Relaxed structures: HfTaC2

Films of HfTaC2 were cut with (001), (100) or (101) faces. Each has the bulk's composition, and bare surfaces. Indices refer to the conventional cell of the ordered crystal (P4/nmm). On the cubic axes of the simpler crystal in which Hf and Ta aren't told apart, (001) is of the type {100}, (100) is of the type {110} and (101) is of the type {221}. The in-plane lattice was held at the bulk's, and all atoms relaxed.

HfTaC2 (P4/nmm), relaxed in r2SCAN:
{"group": "P4/nmm", "origin": 2, "cell": {"a": 3.217, "c": 9.077}, "sites": [["C", "2c", 0.25, 0.25, 0.3796], ["C", "2c", 0.25, 0.25, 0.8685], ["Hf", "2c", 0.25, 0.25, 0.126], ["Ta", "2c", 0.25, 0.25, 0.6257]]}

The (001) surface of HfTaC2 (P4/nmm), 9.0 Å film, relaxed in r2SCAN:
8
Lattice="3.2166 0 0 0 3.2166 0 0 0 19.7545" pbc="T T F"
C 1.608 0 6.51
Hf 0 1.608 6.574
Ta 1.608 0 8.781
C 0 1.608 8.759
C 1.608 0 10.995
Ta 0 1.608 10.974
Hf 1.608 0 13.18
C 0 1.608 13.245

The (001) surface of HfTaC2 (P4/nmm), 9.0 Å film, relaxed in PBEsol:
8
Lattice="3.1964 0 0 0 3.1964 0 0 0 19.7545" pbc="T T F"
C 1.598 0 6.522
Hf 0 1.598 6.592
Ta 1.598 0 8.785
C 0 1.598 8.766
C 1.598 0 10.989
Ta 0 1.598 10.969
Hf 1.598 0 13.163
C 0 1.598 13.233

The (100) surface of HfTaC2 (P4/nmm), 9.6 Å film, relaxed in r2SCAN:
24
Lattice="3.2166 0 0 0 9.0766 0 0 0 20.9911" pbc="T T F"
C 1.608 1.284 6.471
Hf 1.608 7.897 6.525
C 1.608 5.63 6.584
Ta 1.608 3.37 6.726
Hf 0 1.127 8.025
Ta 0 5.649 7.986
C 0 7.905 7.971
C 0 3.421 8.104
C 1.608 1.173 9.706
Ta 1.608 3.424 9.696
C 1.608 5.634 9.702
Hf 1.608 7.907 9.715
Hf 0 1.17 11.276
C 0 3.443 11.289
Ta 0 5.652 11.295
C 0 7.903 11.285
C 1.608 5.655 12.887
C 1.608 1.171 13.02
Ta 1.608 3.427 13.005
Hf 1.608 7.95 12.966
Ta 0 5.707 14.265
C 0 3.446 14.407
Hf 0 1.18 14.466
C 0 7.793 14.52

The (101) surface of HfTaC2 (P4/nmm), 9.0 Å film, relaxed in r2SCAN:
24
Lattice="9.6297 0 0 0 3.2166 0 0 0 21.2911" pbc="T T F"
Hf 8.19 0 6.587
C 3.36 1.608 6.679
C 0.533 0 7.292
Ta 5.214 1.608 7.386
Ta 2.634 0 7.807
C 7.511 1.608 7.828
C 4.773 0 8.747
Hf 0.081 1.608 8.759
Hf 6.957 0 9.525
C 2.174 1.608 9.524
Ta 4.247 1.608 10.218
C 9.129 0 10.323
C 6.375 1.608 10.969
Ta 1.627 0 11.073
C 3.7 0 11.767
Hf 8.547 1.608 11.766
Hf 5.793 0 12.533
C 1.101 1.608 12.544
C 7.993 0 13.464
Ta 3.241 1.608 13.484
Ta 0.661 0 13.905
C 5.341 1.608 13.999
C 2.515 0 14.612
Hf 7.314 1.608 14.704

The (101) surface of HfTaC2 (P4/nmm), 9.0 Å film, relaxed in PBEsol:
24
Lattice="9.5758 0 0 0 3.1964 0 0 0 21.2911" pbc="T T F"
Hf 8.137 0 6.598
C 3.343 1.598 6.704
C 0.536 0 7.294
Ta 5.195 1.598 7.421
C 7.462 1.598 7.847
Ta 2.624 0 7.871
C 4.75 0 8.772
Hf 0.067 1.598 8.764
Hf 6.919 0 9.532
C 2.16 1.598 9.521
Ta 4.23 1.598 10.238
C 9.079 0 10.31
C 6.338 1.598 10.981
Ta 1.611 0 11.053
C 3.681 0 11.77
Hf 8.498 1.598 11.759
Hf 5.775 0 12.527
C 1.092 1.598 12.519
C 7.955 0 13.444
Ta 3.218 1.598 13.42
Ta 0.646 0 13.87
C 5.305 1.598 13.997
C 2.499 0 14.587
Hf 7.28 1.598 14.693
